Computed properties of Cd2InGa3O8 (R-3m)

Cd2InGa3O8 was modelled from CdIn2O4 (Fd-3m) by replacing 75% of the In by Ga in an ordered pattern.

How was it computed?
We optimised the atoms and lattice with plane-wave PBE in our DFT code, keeping the symmetry. We then ran the hybrid HSE06@PBE (GPAW) on the result. For comparison we relaxed it with the machine-learned potential MACE-MPA-0+D3(BJ).

Computing times, on virtual CPUs of a shared Intel Xeon (Granite Rapids) server
Method | k-points | One run
PBE (our DFT code) | 5×5×5 | 71 s on 1 CPU
HSE06@PBE (GPAW) | 3×3×3 | not given
MACE-MPA-0+D3(BJ) | n/a | under 1 s on 1 CPU
One run is the wall time to compute the 14-atom cell from scratch, at fixed geometry with those k-points, plus any analysis of its bands, orbitals and charges, which differs between methods.

Where are the atoms?
{"space_group": "R-3m (No. 166, hexagonal axes)", "abc_angstrom": [6.208, 6.208, 15.706], "angles": [90, 90, 120], "sites": [["O", "18h", 0.1857, 0.3713, 0.0709], ["O", "6c", 0, 0, 0.2667], ["Cd", "6c", 0, 0, 0.1264], ["Ga", "9e", 0, 0.5, 0], ["In", "3b", 0, 0, 0.5]]}

What does the calculation predict?
Property | Method and value
Band gap (eV) | PBE gives 1.27, HSE06@PBE gives 2.69
Formation energy (eV/atom) | PBE gives −1.562, MACE-MPA-0+D3(BJ) gives −1.799
Volume per atom (Å³) | PBE gives 12.48, MACE-MPA-0+D3(BJ) gives 12.23
Bulk modulus (GPa) | PBE gives 145, MACE-MPA-0+D3(BJ) gives 147
Harmonic-mean electron mass (m_e) | PBE gives 0.173

In PBE the gap is indirect; the valence edge is mainly O p; the conduction edge is mainly Cd s, O s and Ga s.

What is known of its stability?
At 0 K, PBE finds no imaginary vibration at the zone centre. Its PBE energy of mixing from CdIn2O4 and CdGa2O4 in the Fd-3m structure is +11 meV/atom.